Monoclinic MgCdSi2As2P2 from first principles

MgCdSi2As2P2 was built from MgSiAs2 (I-42d) by replacing 50% of the Mg by Cd in an ordered pattern, then making a 1 + 1 superlattice of As and P (001) planes.

The geometry is from r2SCAN (our DFT code, 500 eV cutoff) under symmetry constraints. Single-point runs followed with the hybrid HSE06@PBE (GPAW). Values from PBEsol (GPAW) follow a separate relaxation.

Computing times, on virtual CPUs of a shared Intel Xeon (Granite Rapids) server
Method | k-points | One run
r2SCAN (our DFT code) | 5×5×5 | not given
r2SCAN (GPAW) | 5×5×5 | 3 min on 6 CPUs
PBEsol (GPAW) | 5×5×5 | 3.1 min on 2 CPUs
GLLB-SC (GPAW) | 5×5×5 | 73 s on 2 CPUs
HSE06@PBE (GPAW) | 3×3×3 | 75 s on 2 CPUs
One run is the wall time to compute the 8-atom cell from scratch, at fixed geometry with those k-points, plus any analysis of its bands, orbitals and charges, which differs between methods.

The formation energy's elemental references include orthorhombic P.

The crystal is monoclinic (C2). Its primitive cell in POSCAR format:
MgCdSi2As2P2
1.0
5.8468 0.011 0
0.0109 5.7616 0
-2.9179 2.8753 5.2939
Cd Mg Si P As
1 1 2 2 2
Direct
0.2573 0.2427 0.5145
0.491 0.509 0.982
0.7543 0.7457 0.5086
0.9964 0.0036 0.9928
0.6743 0.8703 0.7545
0.0802 0.3752 0.7545
0.869 0.0911 0.2465
0.3775 0.6624 0.2465

Mg has 2 As at 2.59 and 2 P at 2.55 Å; Cd has 2 As at 2.64 and 2 P at 2.59 Å; Si has 2 As at 2.35 and 2 P at 2.26 Å.

Property | Method and value
Band gap (eV) | r2SCAN gives 1.65, HSE06@PBE gives 1.97, PBEsol gives 1.24
Formation energy (eV/atom) | r2SCAN gives −0.359, PBEsol gives −0.249
Volume per atom (Å³) | r2SCAN gives 22.29, PBEsol gives 22.12
Harmonic-mean electron mass (m_e) | r2SCAN gives 0.416, PBEsol gives 0.447
Harmonic-mean hole mass (m_e) | r2SCAN gives 0.30, PBEsol gives 0.27

In r2SCAN the gap is direct; the valence edge is mainly P p and As p.

At 0 K, the machine-learned potential MACE-MPA-0 finds no imaginary vibration in a supercell of 64 atoms.